Crystal record: Ca3Ni2Zn2Si4 (P-3m1)

The starting structure is that of Ca3Cu2Zn2P4 (P-3m1), with Cu replaced by Ni, and P replaced by Si.

Method
VASP relaxed the atoms and the lattice in PBE, with PBE PAW potentials (Si, Ca_pv, Ni_pv, Zn), a 520 eV cutoff, Gaussian smearing of 0.1 eV and 8×8×2 k-points along the computed cell's own vectors. The spins are collinear and spin–orbit coupling is left out, so no moment has an orbital part. An atom's moment is the part within a sphere round it, so the atoms' moments needn't add up to the cell's.

Computing times, on virtual CPUs of a shared Intel Xeon server
Method | k-points | Work | Runs | Total CPU time
PBE (VASP) | 8×8×2 | 1 cell of 11 atoms, relaxed | 7 | 5.1 h
A total includes any relaxation, mostly from another method's geometry, and further runs for band edges, spin states, other properties or references, whose cells and meshes can differ.

The PBE formation energy is against the pure elements, each relaxed by the same method, and has no fitted corrections. In a test on known compounds, such values lay typically 0.05 eV per atom from measured enthalpies, and over 0.18 in one case of ten. It doesn't show whether the crystal is stable against other compounds.

Results
Property | Method and value
Net spin moment of the 11-atom cell | PBE gives 0.00 μB
Formation energy | PBE gives −0.305 eV/atom
Volume | PBE gives 19.71 Å³ per atom

In PBE the state given has no atom with a moment of 0.1 μB or more, and no gap or one of under 0.1 eV. Its spins started with sizes of 1.5 μB on Ni. The crystal was first relaxed from a start with parallel spins, and two other patterns of signs were then tried at that geometry. Both ended with much the same moments as the first. An order that wasn't tried may lie lower. The relaxation kept the symmetry of the atoms and their starting spins. Any distortions of under 0.02 Å were then averaged out.

Structure
The crystal is trigonal (P-3m1). Its 11-atom cell in JSON:
{"lattice_angstrom": [[4.0236, 0.0, 0.0], [-2.0118, 3.4845, 0.0], [0.0, 0.0, 15.4606]], "species": ["Si", "Si", "Si", "Si", "Ca", "Ca", "Ca", "Ni", "Ni", "Zn", "Zn"], "fractional": [[0.6667, 0.3333, 0.8655], [0.3333, 0.6667, 0.1345], [0.6667, 0.3333, 0.3948], [0.3333, 0.6667, 0.6052], [0.0, 0.0, 0.2684], [0.0, 0.0, 0.0], [0.0, 0.0, 0.7316], [0.6667, 0.3333, 0.1378], [0.3333, 0.6667, 0.8622], [0.6667, 0.3333, 0.5578], [0.3333, 0.6667, 0.4422]]}

Spin moments in μB, in the same order of atoms:
PBE: 0.00 0.00 0.00 0.00 0.00 0.00 0.00 0.00 0.00 0.00 0.00